Crystal record: In2Ga2AlAs5 (I-4m2)

The starting structure is that of GaAs (F-43m), with 2/5 of the Ga replaced by In and 1/5 of the Ga replaced by Al in one ordered arrangement.

How was it computed?
We optimised the atoms and lattice with plane-wave r2SCAN in our DFT code, keeping the symmetry. We then ran the hybrid HSE06 (our DFT code) on the result.

Computing times, on virtual CPUs of a shared AMD EPYC server
Method | k-points | One run
r2SCAN (our DFT code) | 6×6×6 | 2.1 min on 1 CPU
TASK (VASP) | 6×6×6 | not given
sX-LDA (VASP) | 4×4×4 | not given
HSE06 (our DFT code) | 4×4×4 | 2.7 min on 2 CPUs
One run is the wall time to compute the 10-atom cell from scratch, at fixed geometry with those k-points, plus any analysis of its bands, orbitals and charges, which differs between methods. Semilocal runs correct the energies, forces and stresses of HSE06 (our DFT code) for a coarse k-mesh, and a single run's time leaves them out.

For the thermal conductivity, force constants were fitted to randomly displaced supercells, with k-meshes of their own, for the phonons' Boltzmann equation with three-phonon, four-phonon and isotope scattering. The crystal is perfect, ordered and at its 0 K volume, and conduction and scattering by electrons are left out. With r2SCAN or PBEsol, half of about 90 measured crystals came within a fifth and nine in ten within a factor of 2, not counting the softest and most anharmonic, for which no value is given. A random alloy can conduct several times less than an ordered one, and tens of times less if its masses differ widely. A learned potential lacks long-range dipole forces, and is typically 10 to 25% from DFT. The HSE06 k-mesh is coarse, which can put its gap about 0.05 eV off.

Where are the atoms?
The crystal is tetragonal (I-4m2). Its primitive cell in POSCAR format:
In2Ga2AlAs5
1.0
0 -4.1269 0
-4.1269 0 0
2.0634 -2.0634 -14.6481
Al Ga As In
1 2 5 2
Direct
0 0 0
0.7971 0.2029 0.4057
0.2029 0.7971 0.5943
0.3438 0.1562 0.3124
0.75 0.75 0.5
0.1562 0.3438 0.6876
0.5464 0.9536 0.9073
0.9536 0.5464 0.0927
0.3986 0.6014 0.2028
0.6014 0.3986 0.7972

What is known of its stability?
At 0 K, r2SCAN finds no imaginary vibration at the zone centre.

What does the calculation predict?
Method | Band gap (eV) | Formation energy (eV/atom) | Volume per atom (Å³) | Mean lattice thermal conductivity at 300 K (W/(m K))
r2SCAN | 0.75 | −0.447 | 24.95 | 19.5
HSE06 | 1.09 | n/a | n/a | n/a

In r2SCAN the gap is direct; the valence edge is mainly As p; the conduction edge is mainly As s and Ga s. Local-orbital LDA in the program CP2K disagrees on the band gap, giving 0.08 eV. PBEsol in our DFT code disagrees on the band gap, giving 0.25 eV. The tight-binding model GFN1-xTB has no result, as it failed a test of convergence.